Monoclinic ZrGeSiS6 from first principles

ZrGeSiS6 was modelled from SnGeSiO6 (P2; itself made from SiO2 by substitution) by replacing Sn by Hf, then replacing O by S, then replacing Hf by Zr.

Method
The geometry is from PBE (VASP, 500 eV cutoff) under symmetry constraints. Single-point runs followed with the hybrid HSE06@PBE (GPAW).

Computing times, on virtual CPUs of a shared server
Method | k-points | One run
PBE (VASP) | 4×3×4 | not given
HSE06@PBE (GPAW) | 2×2×2 | 80 s on 2 CPUs
One run is the wall time to compute the 9-atom cell from scratch, at fixed geometry with those k-points, plus any analysis of its bands, orbitals and charges, which differs between methods.

A machine-learned potential finds that this structure, once disturbed, distorts and gains at least 124 meV per atom. The formation energy's elemental references include the S8 molecule.

Structure
The crystal is monoclinic (P2). Its primitive cell in JSON:
{"lattice_angstrom": [[6.9659, 0.0, 0.1714], [0.0, 7.5193, 0.0], [-3.3257, 0.0, 5.6272]], "species": ["S", "S", "S", "S", "S", "S", "Si", "Ge", "Zr"], "fractional": [[0.7852, 0.5149, 0.618], [0.1994, 0.1614, 0.847], [0.651, 0.8212, 0.8245], [0.2148, 0.5149, 0.382], [0.8006, 0.1614, 0.153], [0.349, 0.8212, 0.1755], [0.5, 0.677, 0.5], [0.5, 0.9898, 0.0], [0.0, 0.3382, 0.5]]}

Stability
At 0 K, the machine-learned potential SevenNet-l3i5 finds it unstable, with imaginary vibration at the zone centre (down to 64i cm⁻¹).

Properties
Method | Band gap (eV) | Formation energy (eV/atom) | Volume per atom (Å³) | Harmonic-mean electron mass (m_e)
PBE | 1.41 | −0.541 | 33.23 | 1.070
HSE06@PBE | 2.49 | n/a | n/a | n/a

In PBE the gap is direct; the valence edge is mainly S p; the conduction edge is mainly Zr d and S p. Local-orbital LDA in the program SIESTA disagrees on the volume per atom, giving 30.03 Å³.